Relaxed structures: V5B6

Biaxial strain was applied to V5B6 in the (001) plane. Positive strain is tensile. The atoms and the rest of the lattice relaxed, so that the only stress is the imposed one.

V5B6 (Cmmm), relaxed in r2SCAN (VASP):
{"group": "Cmmm", "cell": {"a": 2.967, "b": 21.148, "c": 3.034}, "sites": [["B", "4i", 0, 0.274, 0], ["B", "4j", 0, 0.085, 0.5], ["B", "4j", 0, 0.4592, 0.5], ["V", "2a", 0, 0, 0], ["V", "4i", 0, 0.3833, 0], ["V", "4j", 0, 0.1943, 0.5]]}

V5B6 (Cmmm), relaxed in PBEsol (VASP):
{"group": "Cmmm", "cell": {"a": 2.957, "b": 21.078, "c": 3.013}, "sites": [["B", "4i", 0, 0.274, 0], ["B", "4j", 0, 0.0852, 0.5], ["B", "4j", 0, 0.4591, 0.5], ["V", "2a", 0, 0, 0], ["V", "4i", 0, 0.3832, 0], ["V", "4j", 0, 0.1943, 0.5]]}

V5B6 (Cmmm), -1.2% biaxial strain in the (001) plane, relaxed in r2SCAN (VASP):
{"group": "Cmmm", "cell": {"a": 2.931, "b": 20.895, "c": 3.054}, "sites": [["B", "4i", 0, 0.2742, 0], ["B", "4j", 0, 0.0854, 0.5], ["B", "4j", 0, 0.4591, 0.5], ["V", "2a", 0, 0, 0], ["V", "4i", 0, 0.3835, 0], ["V", "4j", 0, 0.1944, 0.5]]}

V5B6 (Cmmm), -1.2% biaxial strain in the (001) plane, relaxed in PBEsol (VASP):
{"group": "Cmmm", "cell": {"a": 2.922, "b": 20.825, "c": 3.034}, "sites": [["B", "4i", 0, 0.2742, 0], ["B", "4j", 0, 0.0856, 0.5], ["B", "4j", 0, 0.4591, 0.5], ["V", "2a", 0, 0, 0], ["V", "4i", 0, 0.3833, 0], ["V", "4j", 0, 0.1945, 0.5]]}

V5B6 (Cmmm), +1.2% biaxial strain in the (001) plane, relaxed in r2SCAN (VASP):
{"group": "Cmmm", "cell": {"a": 3.002, "b": 21.402, "c": 3.014}, "sites": [["B", "4i", 0, 0.2738, 0], ["B", "4j", 0, 0.0847, 0.5], ["B", "4j", 0, 0.4592, 0.5], ["V", "2a", 0, 0, 0], ["V", "4i", 0, 0.3832, 0], ["V", "4j", 0, 0.1941, 0.5]]}

V5B6 (Cmmm), +1.2% biaxial strain in the (001) plane, relaxed in PBEsol (VASP):
{"group": "Cmmm", "cell": {"a": 2.993, "b": 21.33, "c": 2.992}, "sites": [["B", "4i", 0, 0.2738, 0], ["B", "4j", 0, 0.0849, 0.5], ["B", "4j", 0, 0.4592, 0.5], ["V", "2a", 0, 0, 0], ["V", "4i", 0, 0.3831, 0], ["V", "4j", 0, 0.1941, 0.5]]}

V5B6 (Cmmm), +2.4% biaxial strain in the (001) plane, relaxed in r2SCAN (VASP):
{"group": "Cmmm", "cell": {"a": 3.038, "b": 21.656, "c": 2.996}, "sites": [["B", "4i", 0, 0.2736, 0], ["B", "4j", 0, 0.0844, 0.5], ["B", "4j", 0, 0.4593, 0.5], ["V", "2a", 0, 0, 0], ["V", "4i", 0, 0.3831, 0], ["V", "4j", 0, 0.194, 0.5]]}

V5B6 (Cmmm), +2.4% biaxial strain in the (001) plane, relaxed in PBEsol (VASP):
{"group": "Cmmm", "cell": {"a": 3.028, "b": 21.583, "c": 2.973}, "sites": [["B", "4i", 0, 0.2736, 0], ["B", "4j", 0, 0.0845, 0.5], ["B", "4j", 0, 0.4592, 0.5], ["V", "2a", 0, 0, 0], ["V", "4i", 0, 0.383, 0], ["V", "4j", 0, 0.194, 0.5]]}

V5B6 (Cmmm), +2.4% biaxial strain in the (001) plane, other dimensions held, relaxed in r2SCAN (VASP):
{"group": "Cmmm", "cell": {"a": 3.038, "b": 21.656, "c": 3.034}, "sites": [["B", "4i", 0, 0.2736, 0], ["B", "4j", 0, 0.0845, 0.5], ["B", "4j", 0, 0.4593, 0.5], ["V", "2a", 0, 0, 0], ["V", "4i", 0, 0.3833, 0], ["V", "4j", 0, 0.1942, 0.5]]}

V5B6 (Cmmm), +2.4% biaxial strain in the (001) plane, other dimensions held, relaxed in PBEsol (VASP):
{"group": "Cmmm", "cell": {"a": 3.028, "b": 21.583, "c": 3.013}, "sites": [["B", "4i", 0, 0.2736, 0], ["B", "4j", 0, 0.0847, 0.5], ["B", "4j", 0, 0.4592, 0.5], ["V", "2a", 0, 0, 0], ["V", "4i", 0, 0.3832, 0], ["V", "4j", 0, 0.1942, 0.5]]}
